Relaxed structures: Y6SbTe3S2

One point defect at a time was put into Y6SbTe3S2: Y vacancy (site 1 of 2); Te vacancy (site 1 of 2); Y interstitial. The perfect cell has 36 atoms. Its lattice was held, and the atoms relaxed.

Y6SbTe3S2 (C2/m), relaxed in PBEsol:
{"group": "C2/m", "cell": {"a": 7.139, "b": 12.347, "c": 7.346, "beta": 108.97}, "sites": [["S", "4g", 0, 0.3315, 0], ["Sb", "2a", 0, 0, 0], ["Te", "2d", 0, 0.5, 0.5], ["Te", "4h", 0, 0.1579, 0.5], ["Y", "4i", 0.2134, 0.5, 0.2097], ["Y", "8j", 0.2493, 0.3225, 0.7828]]}

A neutral Y vacancy (site 1 of 2) in Y6SbTe3S2 (C2/m), 36-atom cell, relaxed in r2SCAN:
35
Lattice="-1.2032 -6.2686 -7.029 -1.2032 6.2686 -7.029 9.674 0 -7.0298" pbc="T T T"
Te 6.052 -1.998 -17.589
Te 6.052 1.998 -17.589
Y 7.163 -4.043 -15.625
Y 3.588 -2.151 -15.589
Y 3.588 2.151 -15.589
Y 7.163 4.043 -15.625
Y 0.173 0 -15.517
Sb 5.018 0 -14.162
S 4.843 -4.157 -14.077
S 4.843 4.157 -14.077
Y 2.332 0 -12.576
Y 6.081 -2.226 -12.521
Y 6.081 2.226 -12.521
Te 7.234 0 -10.556
Te 3.623 -2.025 -10.529
Te 3.623 2.025 -10.529
Te -0.002 0 -10.449
Y 1.121 -2.243 -8.573
Y 1.121 2.243 -8.573
Y 4.974 0 -8.504
Sb 9.642 0 -7.08
S 2.43 -4.167 -7.022
S -1.166 -2.224 -6.951
Sb 2.373 0 -7.039
S -1.166 2.224 -6.951
S 2.43 4.167 -7.022
Y -0.232 0 -5.608
Y 3.703 -2.221 -5.527
Y 7.123 0 -5.517
Y 3.703 2.221 -5.527
Y 0.126 -4.208 -5.414
Y 0.126 4.208 -5.414
Te 1.194 -1.988 -3.545
Te 4.803 0 -3.539
Te 1.194 1.988 -3.545

A neutral Y vacancy (site 1 of 2) in Y6SbTe3S2 (C2/m), 36-atom cell, relaxed in PBEsol:
35
Lattice="-1.1833 -6.1733 -6.9473 -1.1833 6.1733 -6.9473 9.5254 0 -6.95" pbc="T T T"
Te 5.982 -1.918 -17.365
Te 5.982 1.918 -17.365
Y 7.037 -3.985 -15.456
Y 7.037 3.985 -15.456
Y 3.538 -2.131 -15.415
Y 3.538 2.131 -15.415
Y 0.185 0 -15.343
Sb 4.989 0 -14.015
S 4.764 -4.097 -13.907
S 1.219 -2.059 -13.884
S 1.219 2.059 -13.884
S 4.764 4.097 -13.907
Y 5.996 -2.218 -12.357
Y 2.316 0 -12.432
Y 5.996 2.218 -12.357
Te 3.569 -1.975 -10.399
Te 7.114 0 -10.439
Te 3.569 1.975 -10.399
Te 0.001 0 -10.324
Y 1.101 -2.239 -8.482
Y 1.101 2.239 -8.482
Y 4.907 0 -8.401
Sb 2.328 0 -6.959
Sb 9.502 0 -6.997
S -1.166 -2.195 -6.894
S -1.166 2.195 -6.894
Y -0.269 0 -5.576
Y 7.002 0 -5.457
Y 3.646 -2.198 -5.449
Y 3.646 2.198 -5.449
Y 0.132 -4.121 -5.345
Y 0.132 4.121 -5.345
Te 1.166 -1.916 -3.512
Te 4.732 0 -3.497
Te 1.166 1.916 -3.512

A neutral Te vacancy (site 1 of 2) in Y6SbTe3S2 (C2/m), 36-atom cell, relaxed in r2SCAN:
{"group": "C2/m", "cell": {"a": 14.262, "b": 12.537, "c": 11.958, "beta": 116.29}, "sites": [["S", "4h", 0, 0.3326, 0.5], ["S", "8j", 0.1673, 0.169, 0.8335], ["Sb", "2c", 0, 0, 0.5], ["Sb", "4i", 0.1694, 0.5, 0.8325], ["Te", "4g", 0, 0.3395, 0], ["Te", "4i", 0.1671, 0.5, 0.3322], ["Te", "8j", 0.1648, 0.1598, 0.3305], ["Y", "4i", 0.0236, 0, 0.7629], ["Y", "4i", 0.1425, 0.5, 0.5729], ["Y", "4i", 0.1914, 0.5, 0.0902], ["Y", "8j", 0.013, 0.325, 0.7403], ["Y", "8j", 0.1552, 0.1779, 0.593], ["Y", "8j", 0.177, 0.1769, 0.0725]]}

A neutral Te vacancy (site 1 of 2) in Y6SbTe3S2 (C2/m), 36-atom cell, relaxed in PBEsol:
{"group": "C2/m", "cell": {"a": 14.095, "b": 12.347, "c": 11.791, "beta": 116.45}, "sites": [["S", "4h", 0, 0.3321, 0.5], ["S", "8j", 0.167, 0.169, 0.8339], ["Sb", "2c", 0, 0, 0.5], ["Sb", "4i", 0.1697, 0.5, 0.8326], ["Te", "4g", 0, 0.3424, 0], ["Te", "4i", 0.1669, 0.5, 0.332], ["Te", "8j", 0.1651, 0.1575, 0.3309], ["Y", "4i", 0.0242, 0, 0.7636], ["Y", "4i", 0.1417, 0.5, 0.5714], ["Y", "4i", 0.1923, 0.5, 0.0916], ["Y", "8j", 0.0117, 0.3238, 0.74], ["Y", "8j", 0.1566, 0.1787, 0.5937], ["Y", "8j", 0.1767, 0.1791, 0.073]]}

A neutral Y interstitial in Y6SbTe3S2 (C2/m), 36-atom cell, relaxed in r2SCAN:
37
Lattice="-1.2032 -6.2686 -7.029 -1.2032 6.2686 -7.029 9.674 0 -7.0298" pbc="T T T"
Te 6.008 1.949 -17.564
Y 7.177 -4.139 -15.599
Y 3.91 -2.277 -15.648
Y 7.02 4.06 -15.601
Y 7.141 -0.27 -15.538
Y 0.129 0.206 -15.471
S 8.379 -2.207 -14.066
Sb 8.424 6.18 -14.056
S 4.908 -4.218 -14.024
Sb 4.659 -0.009 -13.971
S 8.078 1.908 -14.03
S 1.37 -1.726 -13.733
Y 5.98 2.219 -12.603
Y 2.583 -4.035 -12.533
Y 6.088 -2.251 -12.524
Y 2.205 0.295 -12.308
Te -0.337 -0.432 -10.857
Te 3.831 2.152 -10.705
Te 7.334 4.12 -10.699
Te 7.185 -0.023 -10.566
Te 3.58 -1.961 -10.512
Te 3.584 6.239 -10.49
Y 0.013 1.566 -8.911
Y 2.134 3.085 -8.669
Y 4.695 -4.028 -8.552
Y 1.038 -2.214 -8.57
Y 4.945 0.071 -8.519
Sb 2.232 0.268 -7.243
S 5.932 -2.06 -7.052
S 2.393 -4.044 -6.99
Y 0.029 3.731 -5.829
Y 0.012 -4.051 -5.556
Y 3.556 -2.006 -5.614
Y -0.252 -0.139 -5.571
Y 7.039 -0.032 -5.516
Te 1.184 1.955 -3.585
Te 1.151 -2.038 -3.493

A neutral Y interstitial in Y6SbTe3S2 (C2/m), 36-atom cell, relaxed in PBEsol:
37
Lattice="-1.1833 -6.1733 -6.9473 -1.1833 6.1733 -6.9473 9.5254 0 -6.95" pbc="T T T"
Te 5.938 1.882 -17.351
Y 3.86 -2.236 -15.459
Y 7.071 -4.093 -15.414
Y 6.895 4.001 -15.434
Y 7.006 -0.284 -15.344
Y 0.16 0.211 -15.265
S 4.829 -4.155 -13.855
S 8.254 -2.18 -13.913
S 7.967 1.853 -13.92
Sb 8.314 6.063 -13.864
Sb 4.57 -0.011 -13.765
S 1.394 -1.717 -13.571
Y 5.906 2.214 -12.481
Y 2.557 -3.967 -12.351
Y 6.011 -2.24 -12.351
Y 2.133 0.323 -12.131
Te -0.379 -0.497 -10.758
Te 3.814 2.119 -10.573
Te 7.248 4.048 -10.585
Te 7.059 -0.004 -10.452
Te 3.528 -1.895 -10.386
Te 3.541 6.13 -10.346
Y -0.011 1.536 -8.916
Y 2.083 3.08 -8.626
Y 4.627 -3.956 -8.457
Y 1.027 -2.183 -8.487
Y 4.876 0.072 -8.415
Sb 2.172 0.315 -7.176
S 5.832 -2.017 -6.968
S 2.36 -3.955 -6.9
Y 0.06 3.602 -5.79
Y 0.022 -3.969 -5.476
Y 3.504 -1.961 -5.53
Y -0.276 -0.139 -5.512
Y 6.922 -0.038 -5.441
Te 1.167 1.896 -3.532
Te 1.112 -1.94 -3.439
